Relaxed structures: ScIr

Films of ScIr with (110) faces were cut to different thicknesses. Each has the bulk's composition, and bare surfaces. The in-plane lattice was held at the bulk's, and all atoms relaxed.

ScIr (Pm-3m), relaxed in r2SCAN+rVV10:
{"group": "Pm-3m", "cell": {"a": 3.201}, "sites": [["Ir", "1b", 0.5, 0.5, 0.5], ["Sc", "1a", 0, 0, 0]]}

The (110) surface of ScIr (Pm-3m), 6.8 Å film, relaxed in r2SCAN:
6
Lattice="3.2116 0 0 0 4.5419 0 0 0 17.5092" pbc="T T F"
Sc 0 2.271 6.432
Ir 1.606 0 6.606
Sc 0 0 8.755
Ir 1.606 2.271 8.755
Ir 1.606 0 10.903
Sc 0 2.271 11.077

The (110) surface of ScIr (Pm-3m), 6.8 Å film, relaxed in PBEsol:
6
Lattice="3.1885 0 0 0 4.5092 0 0 0 17.5092" pbc="T T F"
Sc 0 2.255 6.445
Ir 1.594 0 6.623
Sc 0 0 8.755
Ir 1.594 2.255 8.755
Ir 1.594 0 10.886
Sc 0 2.255 11.064

The (110) surface of ScIr (Pm-3m), 6.8 Å film, relaxed in r2SCAN+rVV10:
6
Lattice="3.2013 0 0 0 4.5273 0 0 0 17.5092" pbc="T T F"
Sc 0 2.264 6.43
Ir 1.601 0 6.611
Sc 0 0 8.755
Ir 1.601 2.264 8.755
Ir 1.601 0 10.898
Sc 0 2.264 11.079

The (110) surface of ScIr (Pm-3m), 9.0 Å film, relaxed in r2SCAN:
8
Lattice="3.2116 0 0 0 4.5419 0 0 0 19.7638" pbc="T T F"
Sc 0 2.271 6.413
Ir 1.606 0 6.606
Sc 0 0 8.738
Ir 1.606 2.271 8.716
Ir 1.606 0 11.048
Sc 0 2.271 11.026
Ir 1.606 2.271 13.158
Sc 0 0 13.35

The (110) surface of ScIr (Pm-3m), 9.0 Å film, relaxed in PBEsol:
8
Lattice="3.1885 0 0 0 4.5092 0 0 0 19.7638" pbc="T T F"
Sc 0 2.255 6.435
Ir 1.594 0 6.635
Ir 1.594 2.255 8.72
Sc 0 0 8.75
Ir 1.594 0 11.044
Sc 0 2.255 11.013
Ir 1.594 2.255 13.129
Sc 0 0 13.329

The (110) surface of ScIr (Pm-3m), 9.0 Å film, relaxed in r2SCAN+rVV10:
8
Lattice="3.2013 0 0 0 4.5273 0 0 0 19.7638" pbc="T T F"
Sc 0 2.264 6.414
Ir 1.601 0 6.617
Sc 0 0 8.744
Ir 1.601 2.264 8.72
Ir 1.601 0 11.044
Sc 0 2.264 11.02
Ir 1.601 2.264 13.147
Sc 0 0 13.35

The (110) surface of ScIr (Pm-3m), 11.3 Å film, relaxed in r2SCAN:
10
Lattice="3.2116 0 0 0 4.5419 0 0 0 22.0185" pbc="T T F"
Sc 0 2.271 6.4
Ir 1.606 0 6.599
Sc 0 0 8.721
Ir 1.606 2.271 8.727
Ir 1.606 0 11.009
Sc 0 2.271 11.009
Sc 0 0 13.298
Ir 1.606 2.271 13.291
Ir 1.606 0 15.419
Sc 0 2.271 15.619

The (110) surface of ScIr (Pm-3m), 11.3 Å film, relaxed in PBEsol:
10
Lattice="3.1885 0 0 0 4.5092 0 0 0 22.0185" pbc="T T F"
Sc 0 2.255 6.431
Ir 1.594 0 6.635
Sc 0 0 8.74
Ir 1.594 2.255 8.741
Ir 1.594 0 11.009
Sc 0 2.255 11.009
Sc 0 0 13.279
Ir 1.594 2.255 13.277
Ir 1.594 0 15.384
Sc 0 2.255 15.587

The (110) surface of ScIr (Pm-3m), 11.3 Å film, relaxed in r2SCAN+rVV10:
10
Lattice="3.2013 0 0 0 4.5273 0 0 0 22.0185" pbc="T T F"
Sc 0 2.264 6.405
Ir 1.601 0 6.613
Sc 0 0 8.729
Ir 1.601 2.264 8.735
Ir 1.601 0 11.009
Sc 0 2.264 11.009
Sc 0 0 13.289
Ir 1.601 2.264 13.283
Ir 1.601 0 15.405
Sc 0 2.264 15.613

The (110) surface of ScIr (Pm-3m), 13.5 Å film, relaxed in r2SCAN:
12
Lattice="3.2116 0 0 0 4.5419 0 0 0 24.2731" pbc="T T F"
Sc 0 2.271 6.403
Ir 1.606 0 6.599
Sc 0 0 8.712
Ir 1.606 2.271 8.726
Ir 1.606 0 11.019
Sc 0 2.271 10.991
Sc 0 0 13.282
Ir 1.606 2.271 13.254
Ir 1.606 0 15.547
Sc 0 2.271 15.561
Ir 1.606 2.271 17.674
Sc 0 0 17.87

The (110) surface of ScIr (Pm-3m), 13.5 Å film, relaxed in PBEsol:
12
Lattice="3.1885 0 0 0 4.5092 0 0 0 24.2731" pbc="T T F"
Sc 0 2.255 6.441
Ir 1.594 0 6.641
Sc 0 0 8.739
Ir 1.594 2.255 8.746
Ir 1.594 0 11.028
Sc 0 2.255 10.998
Ir 1.594 2.255 13.245
Sc 0 0 13.275
Ir 1.594 0 15.527
Sc 0 2.255 15.534
Ir 1.594 2.255 17.632
Sc 0 0 17.832

The (110) surface of ScIr (Pm-3m), 13.5 Å film, relaxed in r2SCAN+rVV10:
12
Lattice="3.2013 0 0 0 4.5273 0 0 0 24.2731" pbc="T T F"
Sc 0 2.264 6.412
Ir 1.601 0 6.617
Sc 0 0 8.724
Ir 1.601 2.264 8.737
Ir 1.601 0 11.023
Sc 0 2.264 10.994
Sc 0 0 13.279
Ir 1.601 2.264 13.25
Ir 1.601 0 15.536
Sc 0 2.264 15.549
Ir 1.601 2.264 17.657
Sc 0 0 17.861
